Orthorhombic Hf2TeSe from first principles

This crystal was built from HfTe (P4/nmm) by replacing 50% of the Te by Se in an ordered pattern.

Method
We optimised the atoms and lattice with plane-wave r2SCAN+D3(BJ) in our DFT code, keeping the symmetry. We then ran rev-vdW-DF2 (VASP) on the result. For comparison we relaxed it with the hybrid HSE06+D3(BJ) (our DFT code) and rVV10 (our DFT code).

Computing times, on virtual CPUs of a shared Intel Xeon server
Method | k-points | One run
r2SCAN+D3(BJ) (our DFT code) | 8×8×8 | 5.6 min on 4 CPUs
r2SCAN+D3(BJ) (VASP) | 8×8×8 | not given
rVV10 (our DFT code) | 8×8×8 | 4.9 min on 1 CPU
rev-vdW-DF2 (VASP) | 8×8×8 | not given
r2SCAN (our DFT code) | 8×8×8 | 5.8 min on 1 CPU
HSE06+D3(BJ) (our DFT code) | 7×7×7 | 2.4 min on 16 CPUs
One run is the wall time to compute the 8-atom cell from scratch, at fixed geometry with those k-points, plus any analysis of its bands, orbitals and charges, which differs between methods.

HSE06+D3(BJ) (our DFT code): In tests on layered crystals, this functional made a layer's own lattice about 1% too small, and put the layers about 3% too close. HSE06+D3(BJ) tends to make a metal's bands too wide and its moments too large, so a GGA is often nearer to measurement. The density of states is a broadened average over interpolated bands, and can be 20% or more from the value at the Fermi level itself.

Structure
{"space_group": "Imma (No. 74)", "abc_angstrom": [5.078, 5.122, 14.213], "angles": [90, 90, 90], "sites": [["Se", "4e", 0, 0.25, 0.3837], ["Te", "4e", 0, 0.75, 0.0891], ["Hf", "4e", 0, 0.25, 0.6887], ["Hf", "4e", 0, 0.25, 0.187]]}

Properties
Property | r2SCAN+D3(BJ) | HSE06+D3(BJ) | rVV10 | rev-vdW-DF2
Formation energy (eV/atom) | −0.998 | −1.080 | −0.768 | n/a
Volume per atom (Å³) | 23.11 | 20.69 | 24.27 | n/a
Bulk modulus (GPa) | n/a | n/a | 46 | n/a
Density of states within 0.4 eV of E_F (states/eV per atom) | 0.58 | 0.36 | 0.67 | 0.63
Shear modulus (GPa) | n/a | n/a | 27 | n/a

It has no band gap in r2SCAN+D3(BJ), and the states at the Fermi level are mainly Hf d. It has none in HSE06+D3(BJ) either.

Stability
At 0 K, r2SCAN+D3(BJ) finds no imaginary vibration at the zone centre. Its r2SCAN+D3(BJ) energy of mixing from HfTe and HfSe in the P4/nmm structure is +19 meV/atom.